Relaxed structures: Al5N2PAs2

One point defect at a time was put into Al5N2PAs2: Al vacancy (site 4 of 5); Al vacancy (site 5 of 5). The perfect cell has 30 atoms. Its lattice was held, and the atoms relaxed.

A neutral Al vacancy (site 4 of 5) in Al5N2PAs2 (R3m), 30-atom cell, relaxed in PBE (VASP) (doubtful: the result may have an error that comes from the set-up or the analysis):
29
Lattice="0 6.304 0 0 3.152 -5.4594 -15.148 -1.0507 1.8198" pbc="T T T"
Al -0.052 3.147 -5.451
As -9.46 4.027 -3.957
Al -6.061 2.158 -3.738
P -12.859 2.098 -3.633
N -4.145 2.078 -3.599
Al -11.907 4.203 -3.646
Al -3.722 4.211 -3.63
As -1.216 4.198 -3.648
Al -8.458 6.309 -3.634
N -6.583 6.314 -3.627
Al -0.075 6.299 -3.649
N -4.147 5.23 -1.865
Al -11.911 1.042 -1.806
As -1.194 1.046 -1.812
Al -3.708 1.061 -1.838
Al -8.458 3.145 -1.822
N -6.583 3.136 -1.822
Al -0.075 3.163 -1.82
P -12.879 5.248 -1.824
Al -6.06 5.33 -1.717
As -9.466 0.859 -1.488
N -6.302 -0.001 0.002
Al -6.06 1.974 -0.015
P -12.879 2.108 0.002
N -4.147 2.153 -0.003
Al -11.907 4.208 -0.004
Al -3.722 4.19 -0.002
As -1.216 4.212 -0.001
As -9.46 4.566 -0.007

A neutral Al vacancy (site 5 of 5) in Al5N2PAs2 (R3m), 30-atom cell, relaxed in PBE (VASP):
29
Lattice="0 6.304 0 0 3.152 -5.4594 -15.148 -1.0507 1.8198" pbc="T T T"
Al -6.018 2.109 -3.653
Al -15.125 2.1 -3.637
N -4.123 2.101 -3.64
Al -12.128 4.203 -3.639
As -9.591 4.203 -3.639
Al -3.609 4.208 -3.64
As -1.144 4.201 -3.639
Al -8.43 6.35 -3.561
N -6.532 6.298 -3.649
P -12.809 1.939 -3.359
Al -3.615 1.048 -1.816
As -9.783 1.051 -1.82
As -1.149 1.052 -1.821
Al -8.43 3.061 -1.82
N -6.532 3.163 -1.82
Al -6.021 5.238 -1.82
Al -15.125 5.258 -1.818
N -4.127 5.253 -1.82
P -12.808 5.579 -1.819
P -12.808 1.938 -0.282
Al -8.431 0.045 -0.078
N -6.532 -0.006 0.01
Al -15.125 2.097 -0.004
Al -6.021 2.109 0.013
N -4.127 2.101 0
Al -12.128 4.202 0
As -9.591 4.202 0
Al -3.609 4.2 -0.004
As -1.144 4.203 0.002
